Relaxed structures: MgZnSe2

One point defect at a time was put into MgZnSe2: Mg vacancy; Se vacancy (next to 1 Mg and 3 Zn). The perfect cell has 32 atoms. Its lattice was held, and the atoms relaxed.

A neutral Mg vacancy in MgZnSe2 (P63mc), 32-atom cell, spin-polarized, relaxed in PBE (VASP):
{"group": "P3m1", "cell": {"a": 8.295, "c": 13.562}, "sites": [["Mg", "1a", 0, 0, 0.9989], ["Mg", "3d", 0.0005, 0.5002, 0.498], ["Mg", "3d", 0.0006, 0.5003, 0.9994], ["Se", "1a", 0, 0, 0.1912], ["Se", "1a", 0, 0, 0.692], ["Se", "1b", "1/3", "2/3", 0.9332], ["Se", "1c", "2/3", "1/3", 0.4332], ["Se", "3d", 0.0004, 0.5002, 0.192], ["Se", "3d", 0.1621, 0.3242, 0.4352], ["Se", "3d", 0.3331, 0.1666, 0.9328], ["Se", "3d", 0.5, 0.0001, 0.6908], ["Zn", "1b", "1/3", "2/3", 0.7493], ["Zn", "1c", "2/3", "1/3", 0.2508], ["Zn", "3d", 0.1661, 0.3321, 0.2546], ["Zn", "3d", 0.332, 0.166, 0.7479]]}

A neutral Se vacancy (next to 1 Mg and 3 Zn) in MgZnSe2 (P63mc), 32-atom cell, relaxed in PBE (VASP):
31
Lattice="8.2951 0 0 -4.1476 7.1838 0 0 0 13.5617" pbc="T T T"
Mg 2.055 3.601 0.036
Se 4.082 0.024 2.617
Se 8.217 0.043 2.579
Se 2.016 3.623 2.638
Se 6.166 3.633 2.617
Zn -0.071 2.421 3.441
Zn 4.101 2.419 3.421
Zn -2.18 6.046 3.448
Zn 2.014 6.032 3.441
Se -0.096 2.44 5.929
Se 4.103 2.418 5.9
Se 1.985 6.044 5.929
Se -2.338 6.137 5.957
Mg 2.02 3.621 6.722
Mg 3.993 0.002 6.754
Mg 6.14 3.722 6.754
Mg 8.039 0.146 7.141
Se -2.039 3.559 9.341
Se 0.044 7.167 9.341
Se 2.032 3.614 9.371
Zn 6.872 0.82 9.668
Zn -0.109 4.85 10.232
Zn 2.491 1.383 10.312
Zn 4.194 4.333 10.312
Se 6.267 1.169 12.439
Se 2.101 1.187 12.7
Se -0.015 4.796 12.7
Se 4.168 4.768 12.7
Mg 8.236 0.032 13.531
Mg 4.257 0.029 13.554
Mg 6.249 3.48 13.554
